Crystal record: Ir5Ni3Ge4 (Pmm2)

Ir5Ni3Ge4 was modelled from Co5Ni3Ge4 (Pmm2; itself made from Co2Ge by substitution) by replacing Co by Ir.

How was it computed?
Structure relaxed by PBEsol in a DFT program. Relaxed separately: the machine-learned potential SevenNet-l3i5.

Computing times, on virtual CPUs of a shared Intel Xeon (Granite Rapids) server
Method | k-points | One run
PBEsol | 8×6×5 | 77 s on 4 CPUs
r2SCAN | 8×6×5 | 5.7 min on 1 CPU
SevenNet-l3i5 | n/a | under 1 s on 1 CPU
One run is the wall time to compute the 12-atom cell from scratch, at fixed geometry with those k-points, plus any analysis of its bands, orbitals and charges, which differs between methods.

A machine-learned potential finds that this structure, once disturbed, distorts and gains at least 81 meV per atom. The density of states is a broadened average over interpolated bands, and can be 20% or more from the value at the Fermi level itself. The properties listed below are for a state with no moment on Ni.

Where are the atoms?
data_Ir5Ni3Ge4
_symmetry_space_group_name_H-M 'Pmm2'
_symmetry_Int_Tables_number 25
_cell_length_a 3.976
_cell_length_b 5.323
_cell_length_c 7.613
_cell_angle_alpha 90
_cell_angle_beta 90
_cell_angle_gamma 90
loop_
_atom_site_label
_atom_site_fract_x
_atom_site_fract_y
_atom_site_fract_z
Ir1 0 0 0.3099
Ir2 0.5 0.5 0.1795
Ir3 0.5 0.2464 0.5057
Ir4 0 0.5 0.6904
Ni1 0 0.2439 0.9945
Ni2 0.5 0 0.817
Ge1 0.5 0 0.1221
Ge2 0 0.5 0.3616
Ge3 0 0 0.6541
Ge4 0.5 0.5 0.865

What does the calculation predict?
Property | Method and value
Formation energy (eV/atom) | PBEsol gives −0.112, SevenNet-l3i5 gives −0.154
Volume per atom (Å³) | PBEsol gives 13.43, SevenNet-l3i5 gives 13.87
Density of states within 0.4 eV of E_F (states/eV per atom) | PBEsol gives 0.58

It has no band gap in PBEsol, and the states at the Fermi level are mainly Ir d and Ni d.

What is known of its stability?
At 0 K, SevenNet-l3i5 finds it unstable, with imaginary vibration at the zone centre (down to 61i cm⁻¹).